BeCd2SSe2 (Imm2)

The starting structure is that of CdSe (F-43m), with 1/3 of the Se replaced by S and 1/3 of the Cd replaced by Be in one ordered arrangement.

The geometry is from PBE (GPAW, 550 eV cutoff) under symmetry constraints. Single-point runs followed with the hybrid HSE06@PBE (GPAW) and SCAN (VASP). Values from the machine-learned potential PET-OMat-S follow a separate relaxation.

Computing times, on virtual CPUs of a shared server
Method | k-points | One run
PBE (GPAW) | 7×7×7 | 2.6 min on 2 CPUs
SCAN (VASP) | 7×7×7 | not given
HSE06@PBE (GPAW) | 4×4×4 | 7 min on 2 CPUs
PET-OMat-S | n/a | under 1 s on 1 CPU
One run is the wall time to compute the 6-atom cell from scratch, at fixed geometry with those k-points, plus any analysis of its bands, orbitals and charges, which differs between methods.

The formation energy's elemental references include the S8 molecule.

The crystal is orthorhombic, Imm2 (No. 44), with a = 3.966 Å, b = 12.250 Å, c = 5.835 Å. Its sites are Be 2b (1/2, 0, 0.491); S 2a (0, 0, 0.306); Se 4d (0, 0.3509, 0.214); Cd 4d (0, 0.1554, 0.013). Be has 2 S at 2.26 and 2 Se at 2.24 Å; Cd has 1 S at 2.56 and 3 Se at 2.64 to 2.67 Å.

Property | Method and value
Band gap (eV) | PBE gives 1.09, HSE06@PBE gives 1.92, SCAN gives 1.49
Formation energy (eV/atom) | PBE gives −0.657, PET-OMat-S gives −0.652
Volume per atom (Å³) | PBE gives 23.63, PET-OMat-S gives 23.76
Bulk modulus (GPa) | PBE gives 56, PET-OMat-S gives 54
Harmonic-mean electron mass (m_e) | PBE gives 0.134
Shear modulus (GPa) | PBE gives 23, PET-OMat-S gives 23
Debye temperature from elasticity (K) | PBE gives 250, PET-OMat-S gives 248
Highest TO phonon at Γ (cm⁻¹) | PBE gives 468, PET-OMat-S gives 464

In PBE the gap is direct; the valence edge is mainly Se p; the conduction edge is mainly Cd s and Se s.

At 0 K, PBE finds no imaginary vibration at the zone centre.